Relaxed structures: WVTe4

In WVTe4, a fraction x of the V atoms was replaced by Nb. Every composition used one cell of 12 atoms with 2 of these sites, and the atoms and the lattice relaxed.

WVTe4 (Amm2), spin-polarized, relaxed in r2SCAN+rVV10:
{"group": "Amm2", "cell": {"a": 14.079, "b": 3.57, "c": 6.182}, "sites": [["Te", "4c", 0.1238, 0, 0.6667], ["Te", "4c", 0.373, 0, 0], ["V", "2a", 0, 0, 0], ["W", "2b", 0.5, 0, 0.6666]]}

WVTe4 (Amm2), spin-polarized, relaxed in rVV10:
{"group": "Amm2", "cell": {"a": 14.086, "b": 3.622, "c": 6.272}, "sites": [["Te", "4c", 0.1253, 0, 0.3333], ["Te", "4c", 0.3707, 0, 0], ["V", "2a", 0, 0, 0], ["W", "2b", 0.5, 0, 0.3333]]}

W2NbVTe8 (Imm2), spin-polarized, relaxed in rVV10:
{"group": "Imm2", "cell": {"a": 3.649, "b": 28.239, "c": 6.315}, "sites": [["Nb", "2a", 0, 0, 0.0011], ["Te", "4d", 0, 0.0636, 0.6591], ["Te", "4d", 0, 0.1858, 0.0005], ["Te", "4d", 0, 0.314, 0.0013], ["Te", "4d", 0, 0.4343, 0.6728], ["V", "2b", 0, 0.5, 0.9966], ["W", "4d", 0, 0.2501, 0.6674]]}

WNbTe4 (Amm2), relaxed in r2SCAN+rVV10:
{"group": "Amm2", "cell": {"a": 14.07, "b": 3.611, "c": 6.254}, "sites": [["Nb", "2a", 0, 0, 0.0001], ["Te", "4c", 0.1315, 0, 0.6668], ["Te", "4c", 0.3741, 0, 0.9999], ["W", "2b", 0.5, 0, 0.6666]]}

WNbTe4 (Amm2), relaxed in rVV10:
{"group": "Amm2", "cell": {"a": 14.112, "b": 3.664, "c": 6.346}, "sites": [["Nb", "2a", 0, 0, 0.9999], ["Te", "4c", 0.133, 0, 0.3333], ["Te", "4c", 0.3722, 0, 0.0001], ["W", "2b", 0.5, 0, 0.3334]]}
